Relaxed structures: VCoAs

The outermost plane of Co on both faces of a (110) film of VCoAs was replaced by Fe, Ru or Ir. The film has 12 atoms in its cell. They relaxed, at the in-plane lattice that an earlier step gave it.

A (110) film of VCoAs, about 8 Å thick (on the ordered crystal's own axes), spin-polarized, relaxed in PBEsol:
12
Lattice="5.4634 0 0 0 3.8632 0 0 0 18.7948" pbc="T T F"
As 0.05 1.932 6.351
V 2.738 1.932 6.613
Co 4.078 0 6.691
V 0.008 0 8.373
Co 1.361 1.932 8.44
As 2.69 0 8.473
As 5.422 1.932 10.322
Co 4.093 0 10.355
V 2.74 1.932 10.422
Co 1.346 1.932 12.104
V 0.007 0 12.182
As 2.782 0 12.444

A (110) film of VCoAs, about 8 Å thick (on the ordered crystal's own axes), spin-polarized, relaxed in r2SCAN (doubtful):
12
Lattice="5.4634 0 0 0 3.8632 0 0 0 18.7948" pbc="T T F"
As 0.111 1.932 6.379
V 2.787 1.932 6.454
Co 4.103 0 6.619
As 2.66 0 8.411
V 5.421 0 8.389
Co 1.307 1.932 8.505
Co 4.039 0 10.289
V 2.69 1.932 10.405
As 5.392 1.932 10.384
Co 1.371 1.932 12.176
V 0.056 0 12.34
As 2.843 0 12.416

A (110) film of VCoAs, about 8 Å thick (on the ordered crystal's own axes), with Fe for the outermost Co, spin-polarized, relaxed in PBEsol:
12
Lattice="5.4634 0 0 0 3.8632 0 0 0 19.0931" pbc="T T F"
As 0.079 1.932 6.512
Fe 4.099 0 6.845
V 2.776 1.932 6.769
V 5.419 0 8.498
As 2.669 0 8.627
Co 1.348 1.932 8.582
Co 4.079 0 10.511
As 5.401 1.932 10.466
V 2.687 1.932 10.595
Fe 1.368 1.932 12.248
V 0.045 0 12.324
As 2.81 0 12.582

A (110) film of VCoAs, about 8 Å thick (on the ordered crystal's own axes), with Fe for the outermost Co, spin-polarized, relaxed in r2SCAN (doubtful):
12
Lattice="5.4634 0 0 0 3.8632 0 0 0 19.0931" pbc="T T F"
As 0.126 1.932 6.549
Fe 4.12 0 6.615
V 2.757 1.932 6.621
V 5.414 0 8.511
As 2.664 0 8.555
Co 1.309 1.932 8.666
Co 4.041 0 10.427
As 5.396 1.932 10.538
V 2.683 1.932 10.582
V 0.025 0 12.472
As 2.857 0 12.544
Fe 1.388 1.932 12.478

A (110) film of VCoAs, about 8 Å thick (on the ordered crystal's own axes), with Ru for the outermost Co, spin-polarized, relaxed in PBEsol:
12
Lattice="5.4634 0 0 0 3.8632 0 0 0 19.0931" pbc="T T F"
As 0.194 1.932 6.415
Ru 4.049 0 6.68
V 2.665 1.932 6.71
V 5.463 0 8.505
As 2.666 0 8.639
Co 1.354 1.932 8.604
Co 4.086 0 10.489
As 5.398 1.932 10.454
V 2.731 1.932 10.588
V 5.396 0 12.383
Ru 1.317 1.932 12.414
As 2.926 0 12.678

A (110) film of VCoAs, about 8 Å thick (on the ordered crystal's own axes), with Ru for the outermost Co, spin-polarized, relaxed in r2SCAN (doubtful):
12
Lattice="5.4634 0 0 0 3.8632 0 0 0 19.0931" pbc="T T F"
As 0.211 1.932 6.371
Ru 4.059 0 6.666
V 2.679 1.932 6.668
V 5.449 0 8.498
As 2.659 0 8.625
Co 1.333 1.932 8.597
Co 4.065 0 10.496
As 5.39 1.932 10.468
V 2.717 1.932 10.595
V 5.41 0 12.425
Ru 1.327 1.932 12.427
As 2.943 0 12.722

A (110) film of VCoAs, about 8 Å thick (on the ordered crystal's own axes), with Ir for the outermost Co, relaxed in PBEsol:
12
Lattice="5.4634 0 0 0 3.8632 0 0 0 19.0931" pbc="T T F"
As 0.153 1.932 6.351
Ir 4.048 0 6.689
V 2.629 1.932 6.669
V 0.062 0 8.536
Co 1.366 1.932 8.595
As 2.669 0 8.652
As 5.401 1.932 10.441
Co 4.097 0 10.498
V 2.793 1.932 10.557
V 5.361 0 12.425
Ir 1.316 1.932 12.404
As 2.885 0 12.742

A (110) film of VCoAs, about 8 Å thick (on the ordered crystal's own axes), with Ir for the outermost Co, relaxed in r2SCAN:
12
Lattice="5.4634 0 0 0 3.8632 0 0 0 19.0931" pbc="T T F"
As 0.151 1.932 6.33
V 2.63 1.932 6.621
Ir 4.046 0 6.672
V 0.062 0 8.533
As 2.675 0 8.637
Co 1.362 1.932 8.596
Co 4.094 0 10.497
As 5.407 1.932 10.456
V 2.794 1.932 10.56
Ir 1.314 1.932 12.421
V 5.362 0 12.472
As 2.883 0 12.764
